Computed properties of C2Cl4N3Sb (Cmcm)

This crystal was built from C2Cl4N3P (Cmcm) by replacing P by Sb.

The geometry is from r2SCAN+D3(BJ) (our DFT code, 500 eV cutoff) under symmetry constraints. Single-point runs followed with the hybrid HSE06+D3(BJ) (VASP). Values from rVV10 (our DFT code) follow a separate relaxation.

Computing times, on virtual CPUs of a shared AMD EPYC server
Method | k-points | One run
r2SCAN+D3(BJ) (our DFT code) | 5×5×4 | 2.7 min on 1 CPU
r2SCAN+D3(BJ) (VASP) | 5×5×4 | not given
rVV10 (our DFT code) | 5×5×4 | 79 s on 1 CPU
r2SCAN (our DFT code) | 5×5×4 | 44 s on 2 CPUs
TPSSh (VASP) | 3×3×2 | not given
HSE06+D3(BJ) (VASP) | 3×3×2 | not given
One run is the wall time to compute the 20-atom cell from scratch, at fixed geometry with those k-points, plus any analysis of its bands, orbitals and charges, which differs between methods.

A machine-learned potential finds that this structure, once disturbed, distorts and gains at least 33 meV per atom. Spin-orbit coupling is left out of the properties listed below, though the crystal holds Sb. The formation energy's elemental references include diamond-cubic C.

{"space_group": "Cmcm (No. 63)", "abc_angstrom": [7.608, 13.464, 7.981], "angles": [90, 90, 90], "sites": [["C", "8f", 0, 0.1857, 0.6041], ["N", "4c", 0, 0.2323, 0.75], ["N", "8f", 0, 0.093, 0.5581], ["Sb", "4c", 0, 0.0057, 0.25], ["Cl", "8f", 0, 0.2717, 0.0602], ["Cl", "8g", 0.2699, 0.081, 0.25]]}

At 0 K, rVV10 finds it unstable, with imaginary vibration at the zone centre (down to 80i cm⁻¹).

Band gap (eV): r2SCAN+D3(BJ) gives 1.68, HSE06+D3(BJ) gives 2.47, rVV10 gives 0.87
Formation energy (eV/atom): r2SCAN+D3(BJ) gives −0.083, rVV10 gives −0.062
Volume per atom (Å³): r2SCAN+D3(BJ) gives 20.44, rVV10 gives 20.49
Harmonic-mean electron mass (m_e): r2SCAN+D3(BJ) gives 0.829, rVV10 gives 0.753

In r2SCAN+D3(BJ) the gap is indirect; the valence edge is mainly N p and Cl p; the conduction edge is mainly Cl p and Sb s.